Relaxed structures: GeF2

Biaxial strain was applied to GeF2 in the (100) plane. Positive strain is tensile. The atoms and the rest of the lattice relaxed, so that the only stress is the imposed one.

GeF2 (P212121), -1% biaxial strain in the (100) plane, relaxed in rev-vdW-DF2 (VASP):
{"group": "P2_12_12_1", "cell": {"a": 4.641, "b": 5.141, "c": 7.878}, "sites": [["F", "4a", 0.0328, 0.6106, 0.5378], ["F", "4a", 0.0836, 0.2303, 0.2942], ["Ge", "4a", 0.249, 0.9904, 0.6238]]}

GeF2 (P212121), -0.5% biaxial strain in the (100) plane, relaxed in rev-vdW-DF2 (VASP):
{"group": "P2_12_12_1", "cell": {"a": 4.6, "b": 5.167, "c": 7.918}, "sites": [["F", "4a", 0.038, 0.6074, 0.5365], ["F", "4a", 0.0805, 0.2289, 0.2936], ["Ge", "4a", 0.2491, 0.989, 0.6235]]}

GeF2 (P212121), +0.5% biaxial strain in the (100) plane, relaxed in rev-vdW-DF2 (VASP):
{"group": "P2_12_12_1", "cell": {"a": 4.541, "b": 5.219, "c": 7.997}, "sites": [["F", "4a", 0.0422, 0.6038, 0.535], ["F", "4a", 0.0759, 0.2294, 0.2916], ["Ge", "4a", 0.2487, 0.9855, 0.6239]]}

GeF2 (P212121), +1% biaxial strain in the (100) plane, relaxed in rev-vdW-DF2 (VASP):
{"group": "P2_12_12_1", "cell": {"a": 4.515, "b": 5.245, "c": 8.037}, "sites": [["F", "4a", 0.0437, 0.6023, 0.5342], ["F", "4a", 0.0736, 0.2299, 0.2907], ["Ge", "4a", 0.2486, 0.9839, 0.6243]]}

GeF2 (P212121), +1% biaxial strain in the (100) plane, other dimensions held, relaxed in rev-vdW-DF2 (VASP):
{"group": "P2_12_12_1", "cell": {"a": 4.568, "b": 5.245, "c": 8.037}, "sites": [["F", "4a", 0.0423, 0.6055, 0.5341], ["F", "4a", 0.077, 0.2319, 0.2905], ["Ge", "4a", 0.2489, 0.0168, 0.1241]]}
